Relaxed structures: SnGeSi6

In SnGeSi6, one Sn atom in 4 was replaced by Ga, In or Bi. All runs used one cell of 32 atoms, in which the atoms and the lattice relaxed.

SnGeSi6 (P-42m), relaxed in PBEsol (VASP):
{"group": "P-42m", "cell": {"a": 5.595, "c": 5.6}, "sites": [["Ge", "1a", 0, 0, 0], ["Si", "2f", 0, 0.5, 0.5], ["Si", "4n", 0.241, 0.241, 0.7353], ["Sn", "1d", 0.5, 0.5, 0]]}

Ga substituting for Sn in SnGeSi6 (P-42m), 1 in 4, relaxed in PBEsol (VASP) (doubtful):
{"group": "I-42m", "cell": {"a": 11.129, "c": 11.155}, "sites": [["Ga", "2a", 0, 0, 0], ["Ge", "8i", 0.2477, 0.2477, 0.0011], ["Si", "8i", 0.1218, 0.1218, 0.1249], ["Si", "8i", 0.1305, 0.1305, 0.6327], ["Si", "16j", 0.001, 0.248, 0.248], ["Si", "16j", 0.13, 0.3696, 0.3668], ["Sn", "2b", 0, 0, 0.5], ["Sn", "4c", 0, 0.5, 0]]}

In substituting for Sn in SnGeSi6 (P-42m), 1 in 4, relaxed in PBEsol (VASP):
{"group": "I-42m", "cell": {"a": 11.181, "c": 11.212}, "sites": [["Ge", "8i", 0.2496, 0.2496, 0.0008], ["In", "2a", 0, 0, 0], ["Si", "8i", 0.1285, 0.1285, 0.1319], ["Si", "8i", 0.1294, 0.1294, 0.6326], ["Si", "16j", 0.0009, 0.2499, 0.25], ["Si", "16j", 0.1292, 0.37, 0.8679], ["Sn", "2b", 0, 0, 0.5], ["Sn", "4c", 0, 0.5, 0]]}

Bi substituting for Sn in SnGeSi6 (P-42m), 1 in 4, relaxed in PBEsol (VASP):
{"group": "I-42m", "cell": {"a": 11.181, "c": 11.256}, "sites": [["Bi", "2a", 0, 0, 0], ["Ge", "8i", 0.2492, 0.2492, 0.4986], ["Si", "8i", 0.1298, 0.1298, 0.6324], ["Si", "8i", 0.135, 0.135, 0.1382], ["Si", "16j", 0.0014, 0.251, 0.749], ["Si", "16j", 0.1294, 0.3704, 0.3672], ["Sn", "2b", 0, 0, 0.5], ["Sn", "4c", 0, 0.5, 0]]}
